Crystal record: Sm6Co6As17 (I-43m)

The starting structure is that of La6Ni6P17 (I-43m), with La replaced by Sm, Ni replaced by Co, and P replaced by As.

Method
VASP relaxed the atoms and the lattice in PBE, with PBE PAW potentials (Co, As, Sm_3), a 520 eV cutoff, Gaussian smearing of 0.1 eV and 4×4×4 k-points along the computed cell's own vectors. The spins are collinear and spin–orbit coupling is left out, so no moment has an orbital part. An atom's moment is the part within a sphere round it, so the atoms' moments needn't add up to the cell's.

Computing times, on virtual CPUs of a shared Intel Xeon server
Method | k-points | Work | Runs | Total CPU time
PBE (VASP) | 4×4×4 | 1 cell of 29 atoms, relaxed | 4 | 5.3 h
A total includes any relaxation, mostly from another method's geometry, and further runs for band edges, spin states, other properties or references, whose cells and meshes can differ.

The 4f electrons of Sm are frozen in the core, as in Sm³⁺, so no computed moment includes theirs. By Hund's rules the free ion has 0.71 μB, from spin and orbit together, and a crystal's field can lower that. The PBE formation energy is against the pure elements, each relaxed by the same method, and has no fitted corrections. In a test on known compounds, such values lay typically 0.05 eV per atom from measured enthalpies, and over 0.18 in one case of ten. It doesn't show whether the crystal is stable against other compounds.

Results
Net spin moment of the 29-atom cell, without the 4f electrons of Sm: PBE gives 0.00 μB
Formation energy: PBE gives −0.593 eV/atom
Volume: PBE gives 19.95 Å³ per atom

In PBE the state given has no atom with a moment of 0.1 μB or more, and no gap or one of under 0.1 eV. Its spins started with sizes of 2.5 μB on Co. The crystal was first relaxed from a start with parallel spins, and two other patterns of signs were then tried at that geometry. Both ended with much the same moments as the first. An order that wasn't tried may lie lower. The relaxation kept the symmetry of the atoms and their starting spins. Any distortions of under 0.02 Å were then averaged out.

Structure
The crystal is cubic (I-43m). Its 29-atom cell in POSCAR format:
Sm6Co6As17
1.0
-5.2489 5.2489 5.2489
5.2489 -5.2489 5.2489
5.2489 5.2489 -5.2489
Co As Sm
6 17 6
Direct
0.75 0.5 0.25
0.25 0.75 0.5
0.75 0.25 0.5
0.5 0.25 0.75
0.5 0.75 0.25
0.25 0.5 0.75
0 0 0
0.6149 0.6149 0.6149
0 0.3851 0
0.3851 0 0
0 0 0.3851
0.3663 0.3663 0.6002
0 0.2339 0.6337
0.2339 0 0.6337
0.7661 0.3998 0.7661
0.3998 0.7661 0.7661
0.6002 0.3663 0.3663
0 0.6337 0.2339
0.7661 0.7661 0.3998
0.6337 0.2339 0
0.2339 0.6337 0
0.3663 0.6002 0.3663
0.6337 0 0.2339
0.7059 0 0.7059
0.2941 0.2941 0
0.7059 0.7059 0
0 0.2941 0.2941
0 0.7059 0.7059
0.2941 0 0.2941

Spin moments in μB, without the 4f electrons of Sm, in the same order of atoms:
PBE: 0.00 0.00 0.00 0.00 0.00 0.00 0.00 0.00 0.00 0.00 0.00 0.00 0.00 0.00 0.00 0.00 0.00 0.00 0.00 0.00 0.00 0.00 0.00 0.00 0.00 0.00 0.00 0.00 0.00